MgTi2W (P4/mmm)

This crystal was derived from MgTi2Mo (P4/mmm) by replacing Mo by W.

r2SCAN: meta-GGA DFT (our DFT code), gave the structure
HSE06: hybrid DFT (our DFT code), relaxed for itself
PBEsol: plane-wave DFT (our DFT code), relaxed for itself
LDA (VWN)+SOC: all-electron DFT (FLEUR), at the r2SCAN geometry

Computing times, on virtual CPUs of a shared AMD EPYC server
Method | k-points | One run
r2SCAN (our DFT code) | 11×11×6 | 31 s on 1 CPU
r2SCAN (VASP) | 11×11×6 | not given
PBEsol (our DFT code) | 11×11×6 | 19 s on 1 CPU
LDA (VWN)+SOC (FLEUR) | 11×11×6 | not given
LAK (VASP) | 11×11×6 | not given
HSE06 (our DFT code) | 9×9×5 | 40 s on 2 CPUs
HISS (our DFT code) | 9×9×5 | 38 s on 2 CPUs
RPA@r2SCAN (VASP) | n/a | not given
One run is the wall time to compute the 4-atom cell from scratch, at fixed geometry with those k-points, plus any analysis of its bands, orbitals and charges, which differs between methods. The RPA's time for a cell covers about twenty starts of its program, on the primitive cell and several k-meshes, which count as one run.

HSE06 tends to make a metal's bands too wide and its moments too large, so a GGA is often nearer to measurement. The density of states is a broadened average over interpolated bands, and can be 20% or more from the value at the Fermi level itself.

data_MgTi2W
_symmetry_space_group_name_H-M 'P4/mmm'
_symmetry_Int_Tables_number 123
_cell_length_a 3.244
_cell_length_b 3.244
_cell_length_c 6.753
_cell_angle_alpha 90
_cell_angle_beta 90
_cell_angle_gamma 90
loop_
_atom_site_label
_atom_site_fract_x
_atom_site_fract_y
_atom_site_fract_z
Mg1 0 0 0
Ti1 0.5 0.5 0.2884
W1 0 0 0.5

At 0 K, r2SCAN finds no imaginary vibration at the zone centre. In r2SCAN it is unstable against its elements. The RPA's numerical error is about 5 meV per atom in a crystal with a clear gap and 15 in one without, or at times three times that, so it doesn't resolve smaller differences. In RPA@r2SCAN (VASP), at the r2SCAN geometry, this crystal's formation energy from the elements is 0.090 eV/atom.

Property | r2SCAN | HSE06 | PBEsol | LDA (VWN)+SOC
Formation energy (eV/atom) | 0.049 | 0.070 | 0.045 | n/a
Volume per atom (Å³) | 17.77 | 17.74 | 17.35 | n/a
Bulk modulus (GPa) | n/a | 104 | 99 | n/a
Density of states at E_F (states/eV per atom) | 0.93 | 0.63 | 1.04 | 1.07
Shear modulus (GPa) | n/a | n/a | 49 | n/a
Debye temperature from elasticity (K) | n/a | n/a | 334 | n/a

It has no band gap in r2SCAN, and the states at the Fermi level are mainly Ti d. It has none in HSE06 or HISS either. The machine-learned potential SevenNet-0 disagrees on the shear modulus, giving 22 GPa. The force field EAM has no result, as it relaxes the crystal to another structure.